Relaxed structures: Y2CN2O2

Films of Y2CN2O2 with (11-20) faces were cut to different thicknesses. Each has the bulk's composition, and bare surfaces. The in-plane lattice was held at the bulk's, and all atoms relaxed.

Y2CN2O2 (P-3m1), relaxed in HSE06:
{"group": "P-3m1", "cell": {"a": 3.705, "c": 8.155}, "sites": [["C", "1a", 0, 0, 0], ["N", "2c", 0, 0, 0.1499], ["O", "2d", "1/3", "2/3", 0.6035], ["Y", "2d", "1/3", "2/3", 0.3231]]}

Y2CN2O2 (P-3m1), relaxed in r2SCAN+rVV10:
{"group": "P-3m1", "cell": {"a": 3.695, "c": 8.168}, "sites": [["C", "1a", 0, 0, 0], ["N", "2c", 0, 0, 0.1502], ["O", "2d", "1/3", "2/3", 0.6032], ["Y", "2d", "1/3", "2/3", 0.3224]]}

The (11-20) surface of Y2CN2O2 (P-3m1), 3.7 Å film, relaxed in HSE06:
14
Lattice="8.1551 0 0 0 6.4181 0 0 0 14.8435" pbc="T T F"
O 3.339 1.118 6.43
O 4.816 5.3 6.43
N 7 2.803 6.606
C 0 3.209 6.583
N 1.155 3.615 6.606
Y 5.504 0.937 6.803
Y 2.651 5.481 6.803
Y 2.651 2.272 8.041
Y 5.504 4.146 8.041
N 1.155 0.406 8.237
N 7 6.012 8.237
C 0 0 8.26
O 4.816 2.091 8.413
O 3.339 4.327 8.413

The (11-20) surface of Y2CN2O2 (P-3m1), 3.7 Å film, relaxed in PBEsol:
14
Lattice="8.1243 0 0 0 6.386 0 0 0 14.8435" pbc="T T F"
O 3.329 1.122 6.42
O 4.796 5.264 6.42
N 6.958 2.789 6.619
C 0 3.193 6.598
N 1.166 3.597 6.619
Y 5.482 0.936 6.801
Y 2.642 5.45 6.801
Y 2.642 2.257 8.043
Y 5.482 4.129 8.043
C 0 0 8.246
N 1.166 0.404 8.225
N 6.958 5.982 8.225
O 4.796 2.071 8.423
O 3.329 4.315 8.423

The (11-20) surface of Y2CN2O2 (P-3m1), 3.7 Å film, relaxed in r2SCAN:
14
Lattice="8.1798 0 0 0 6.4223 0 0 0 14.8435" pbc="T T F"
O 3.35 1.127 6.421
O 4.83 5.295 6.421
N 7.021 2.802 6.618
C 0 3.211 6.596
N 1.158 3.62 6.618
Y 5.522 0.938 6.796
Y 2.658 5.484 6.796
Y 2.658 2.273 8.048
Y 5.522 4.149 8.048
C 0 0 8.247
N 1.158 0.409 8.226
N 7.021 6.013 8.226
O 4.83 2.084 8.422
O 3.35 4.338 8.422

The (11-20) surface of Y2CN2O2 (P-3m1), 3.7 Å film, relaxed in r2SCAN+rVV10:
14
Lattice="8.1676 0 0 0 6.4002 0 0 0 14.8435" pbc="T T F"
O 3.345 1.13 6.417
O 4.822 5.27 6.417
N 7.009 2.791 6.622
C 0 3.2 6.601
N 1.158 3.609 6.622
Y 5.513 0.934 6.791
Y 2.655 5.466 6.791
Y 2.655 2.266 8.052
Y 5.513 4.134 8.052
C 0 0 8.243
N 1.158 0.409 8.222
N 7.009 5.991 8.222
O 4.822 2.07 8.426
O 3.345 4.33 8.426

The (11-20) surface of Y2CN2O2 (P-3m1), 5.5 Å film, relaxed in HSE06:
21
Lattice="8.1551 0 0 0 6.4181 0 0 0 16.687" pbc="T T F"
O 3.241 1.069 6.525
N 7.003 2.79 6.494
C 0 3.209 6.471
N 1.152 3.628 6.494
O 4.914 5.349 6.525
Y 5.425 1.024 6.606
Y 2.73 5.394 6.606
C 0 0 8.343
N 1.222 0.046 8.343
O 4.869 2.124 8.343
Y 2.561 2.182 8.343
Y 5.594 4.236 8.343
O 3.286 4.294 8.343
N 6.933 6.372 8.343
Y 5.425 1.024 10.081
Y 2.73 5.394 10.081
O 3.241 1.069 10.162
N 7.003 2.79 10.193
C 0 3.209 10.216
N 1.152 3.628 10.193
O 4.914 5.349 10.162

The (11-20) surface of Y2CN2O2 (P-3m1), 5.5 Å film, relaxed in PBEsol:
21
Lattice="8.1243 0 0 0 6.386 0 0 0 16.687" pbc="T T F"
O 3.222 1.069 6.519
N 6.955 2.794 6.546
C 0 3.193 6.526
N 1.169 3.592 6.546
O 4.903 5.316 6.519
Y 5.399 1.022 6.612
Y 2.725 5.364 6.612
C 0 0 8.343
N 1.233 0.032 8.343
O 4.83 2.11 8.343
Y 2.543 2.175 8.343
Y 5.581 4.211 8.343
O 3.294 4.276 8.343
N 6.891 6.354 8.343
Y 5.399 1.022 10.075
N 6.955 2.794 10.141
N 1.169 3.592 10.141
Y 2.725 5.364 10.075
O 3.222 1.069 10.168
C 0 3.193 10.161
O 4.903 5.316 10.168

The (11-20) surface of Y2CN2O2 (P-3m1), 5.5 Å film, relaxed in r2SCAN:
21
Lattice="8.1798 0 0 0 6.4223 0 0 0 16.687" pbc="T T F"
O 3.248 1.074 6.512
N 7.018 2.805 6.53
C 0 3.211 6.511
N 1.161 3.617 6.53
O 4.932 5.348 6.512
Y 5.44 1.025 6.6
Y 2.74 5.397 6.6
C 0 0 8.343
N 1.227 0.047 8.343
O 4.872 2.119 8.343
Y 2.558 2.191 8.343
Y 5.622 4.232 8.343
O 3.308 4.304 8.343
N 6.953 6.376 8.343
Y 5.44 1.025 10.087
Y 2.74 5.397 10.087
O 3.248 1.074 10.175
N 7.018 2.805 10.156
C 0 3.211 10.176
N 1.161 3.617 10.156
O 4.932 5.348 10.175

The (11-20) surface of Y2CN2O2 (P-3m1), 5.5 Å film, relaxed in r2SCAN+rVV10:
21
Lattice="8.1676 0 0 0 6.4002 0 0 0 16.687" pbc="T T F"
O 3.242 1.076 6.508
N 7.005 2.8 6.548
C 0 3.2 6.529
N 1.163 3.6 6.548
O 4.926 5.325 6.508
Y 5.431 1.022 6.6
Y 2.737 5.378 6.6
C 0 0 8.343
N 1.227 0.048 8.343
O 4.859 2.107 8.343
Y 2.552 2.186 8.343
Y 5.616 4.214 8.343
O 3.308 4.294 8.343
N 6.94 6.353 8.343
Y 5.431 1.022 10.087
N 7.005 2.8 10.139
N 1.163 3.6 10.139
Y 2.737 5.378 10.087
O 3.242 1.076 10.179
C 0 3.2 10.158
O 4.926 5.325 10.179

The (11-20) surface of Y2CN2O2 (P-3m1), 7.4 Å film, relaxed in HSE06:
28
Lattice="8.1551 0 0 0 6.4181 0 0 0 18.5304" pbc="T T F"
O 3.284 1.084 6.494
N 6.991 2.825 6.521
C 0 3.209 6.498
N 1.164 3.593 6.521
O 4.872 5.334 6.494
Y 5.454 1.012 6.663
Y 2.701 5.406 6.663
Y 2.606 2.186 8.236
Y 5.549 4.232 8.236
C 0 0 8.296
N 1.219 0.077 8.302
N 6.936 6.341 8.302
O 4.916 2.115 8.399
O 3.239 4.303 8.399
O 3.239 1.094 10.132
O 4.916 5.324 10.132
N 6.936 3.132 10.229
C 0 3.209 10.234
N 1.219 3.286 10.229
Y 5.549 1.023 10.294
Y 2.606 5.395 10.294
Y 2.701 2.197 11.868
Y 5.454 4.221 11.868
C 0 0 12.033
N 1.164 0.384 12.01
O 4.872 2.125 12.037
O 3.284 4.293 12.037
N 6.991 6.034 12.01

The (11-20) surface of Y2CN2O2 (P-3m1), 7.4 Å film, relaxed in PBEsol:
28
Lattice="8.1243 0 0 0 6.386 0 0 0 18.5304" pbc="T T F"
O 3.267 1.085 6.494
C 0 3.193 6.539
O 4.858 5.301 6.494
N 6.948 2.817 6.559
N 1.176 3.569 6.559
Y 5.431 1.009 6.673
Y 2.693 5.377 6.673
Y 2.595 2.176 8.243
Y 5.529 4.21 8.243
C 0 0 8.309
N 1.23 0.07 8.314
N 6.894 6.316 8.314
O 4.888 2.102 8.405
O 3.237 4.284 8.405
O 3.237 1.091 10.126
O 4.888 5.295 10.126
N 6.894 3.123 10.216
C 0 3.193 10.222
N 1.23 3.263 10.216
Y 5.529 1.017 10.288
Y 2.595 5.369 10.288
Y 2.693 2.184 11.857
Y 5.431 4.202 11.857
C 0 0 11.992
N 1.176 0.376 11.971
O 4.858 2.108 12.036
O 3.267 4.278 12.036
N 6.948 6.01 11.971

The (11-20) surface of Y2CN2O2 (P-3m1), 7.4 Å film, relaxed in r2SCAN:
28
Lattice="8.1798 0 0 0 6.4223 0 0 0 18.5304" pbc="T T F"
O 3.292 1.09 6.483
N 7.011 2.83 6.544
C 0 3.211 6.524
N 1.169 3.592 6.544
O 4.888 5.332 6.483
Y 5.471 1.013 6.657
Y 2.708 5.409 6.657
Y 2.608 2.191 8.237
Y 5.572 4.231 8.237
C 0 0 8.303
N 1.224 0.078 8.308
N 6.956 6.344 8.308
O 4.926 2.113 8.399
O 3.254 4.31 8.399
O 3.254 1.099 10.132
O 4.926 5.324 10.132
N 6.956 3.133 10.223
C 0 3.211 10.228
N 1.224 3.29 10.223
Y 5.572 1.02 10.294
Y 2.608 5.402 10.294
Y 2.708 2.198 11.873
Y 5.471 4.224 11.873
C 0 0 12.007
N 1.169 0.381 11.986
O 4.888 2.121 12.047
O 3.292 4.301 12.047
N 7.011 6.041 11.986

The (11-20) surface of Y2CN2O2 (P-3m1), 7.4 Å film, relaxed in r2SCAN+rVV10:
28
Lattice="8.1676 0 0 0 6.4002 0 0 0 18.5304" pbc="T T F"
O 3.285 1.091 6.482
C 0 3.2 6.541
O 4.883 5.31 6.482
N 6.998 2.821 6.561
N 1.169 3.579 6.561
Y 5.462 1.009 6.658
Y 2.706 5.391 6.658
Y 2.603 2.185 8.241
Y 5.565 4.215 8.241
C 0 0 8.31
N 1.224 0.078 8.315
N 6.943 6.322 8.315
O 4.916 2.102 8.4
O 3.252 4.298 8.4
O 3.252 1.098 10.13
O 4.916 5.302 10.13
N 6.943 3.122 10.216
C 0 3.2 10.221
N 1.224 3.278 10.216
Y 5.565 1.015 10.289
Y 2.603 5.386 10.289
Y 2.706 2.191 11.872
Y 5.462 4.21 11.872
C 0 0 11.989
N 1.169 0.379 11.97
O 4.883 2.109 12.048
O 3.285 4.291 12.048
N 6.998 6.021 11.97

The (11-20) surface of Y2CN2O2 (P-3m1), 9.2 Å film, relaxed in HSE06:
35
Lattice="8.1551 0 0 0 6.4181 0 0 0 20.3739" pbc="T T F"
O 3.261 1.071 6.494
N 6.991 2.825 6.518
C 0 3.209 6.495
N 1.164 3.593 6.518
O 4.894 5.347 6.494
Y 5.437 1.025 6.625
Y 2.718 5.393 6.625
C 0 0 8.292
N 1.222 0.036 8.297
Y 2.587 2.173 8.275
Y 5.568 4.245 8.275
N 6.934 6.382 8.297
O 4.881 2.121 8.365
O 3.274 4.297 8.365
O 3.191 1.085 10.187
Y 5.491 1.05 10.187
C 0 3.209 10.187
N 6.934 3.154 10.187
N 1.221 3.264 10.187
O 4.964 5.334 10.187
Y 2.664 5.368 10.187
O 4.881 2.121 12.009
O 3.274 4.297 12.009
C 0 0 12.082
N 1.222 0.036 12.077
Y 2.587 2.173 12.098
Y 5.568 4.245 12.098
N 6.934 6.382 12.077
Y 5.437 1.025 13.748
Y 2.718 5.393 13.748
O 3.261 1.071 13.88
N 6.991 2.825 13.856
C 0 3.209 13.879
N 1.164 3.593 13.856
O 4.894 5.347 13.88

The (11-20) surface of Y2CN2O2 (P-3m1), 9.2 Å film, relaxed in PBEsol:
35
Lattice="8.1243 0 0 0 6.386 0 0 0 20.3739" pbc="T T F"
O 3.244 1.072 6.499
C 0 3.193 6.546
O 4.881 5.314 6.499
Y 5.413 1.022 6.641
N 6.947 2.82 6.566
N 1.177 3.566 6.566
Y 2.711 5.364 6.641
C 0 0 8.304
N 1.232 0.029 8.309
Y 2.575 2.163 8.285
Y 5.55 4.223 8.285
N 6.892 6.357 8.309
O 4.851 2.11 8.375
O 3.273 4.276 8.375
Y 5.471 1.044 10.187
O 3.179 1.081 10.187
N 6.892 3.136 10.187
C 0 3.193 10.187
N 1.232 3.25 10.187
Y 2.654 5.342 10.187
O 4.945 5.304 10.187
O 4.851 2.11 11.999
O 3.273 4.276 11.999
C 0 0 12.07
N 1.232 0.029 12.065
Y 2.575 2.163 12.089
Y 5.55 4.223 12.089
N 6.892 6.357 12.065
Y 5.413 1.022 13.733
Y 2.711 5.364 13.733
N 6.947 2.82 13.807
C 0 3.193 13.828
N 1.177 3.566 13.807
O 3.244 1.072 13.875
O 4.881 5.314 13.875

The (11-20) surface of Y2CN2O2 (P-3m1), 9.2 Å film, relaxed in r2SCAN:
35
Lattice="8.1798 0 0 0 6.4223 0 0 0 20.3739" pbc="T T F"
O 3.268 1.076 6.482
N 7.01 2.833 6.544
C 0 3.211 6.524
N 1.17 3.589 6.544
O 4.911 5.346 6.482
Y 5.453 1.027 6.619
Y 2.727 5.396 6.619
C 0 0 8.295
N 1.226 0.037 8.3
Y 2.589 2.178 8.275
Y 5.591 4.245 8.275
N 6.953 6.385 8.3
O 4.89 2.119 8.364
O 3.29 4.303 8.364
Y 5.513 1.048 10.187
O 3.201 1.088 10.187
C 0 3.211 10.187
N 6.954 3.152 10.187
N 1.226 3.27 10.187
O 4.979 5.334 10.187
Y 2.667 5.374 10.187
O 4.89 2.119 12.01
O 3.29 4.303 12.01
C 0 0 12.079
N 1.226 0.037 12.074
Y 2.589 2.178 12.099
Y 5.591 4.245 12.099
N 6.953 6.385 12.074
Y 5.453 1.027 13.755
N 7.01 2.833 13.83
C 0 3.211 13.85
N 1.17 3.589 13.83
Y 2.727 5.396 13.755
O 3.268 1.076 13.892
O 4.911 5.346 13.892

The (11-20) surface of Y2CN2O2 (P-3m1), 9.2 Å film, relaxed in r2SCAN+rVV10:
35
Lattice="8.1676 0 0 0 6.4002 0 0 0 20.3739" pbc="T T F"
O 3.262 1.077 6.483
C 0 3.2 6.547
O 4.906 5.323 6.483
Y 5.444 1.023 6.623
N 6.997 2.826 6.566
N 1.171 3.574 6.566
Y 2.723 5.377 6.623
C 0 0 8.304
N 1.227 0.038 8.308
Y 2.584 2.172 8.281
Y 5.584 4.228 8.281
N 6.941 6.362 8.308
O 4.88 2.11 8.368
O 3.288 4.291 8.368
Y 5.507 1.043 10.187
O 3.197 1.087 10.187
N 6.942 3.139 10.187
C 0 3.2 10.187
N 1.226 3.261 10.187
O 4.971 5.313 10.187
Y 2.661 5.357 10.187
O 4.88 2.11 12.006
O 3.288 4.291 12.006
C 0 0 12.07
N 1.227 0.038 12.066
Y 2.584 2.172 12.093
Y 5.584 4.228 12.093
N 6.941 6.362 12.066
Y 5.444 1.023 13.75
N 6.997 2.826 13.808
C 0 3.2 13.827
N 1.171 3.574 13.808
Y 2.723 5.377 13.75
O 3.262 1.077 13.891
O 4.906 5.323 13.891
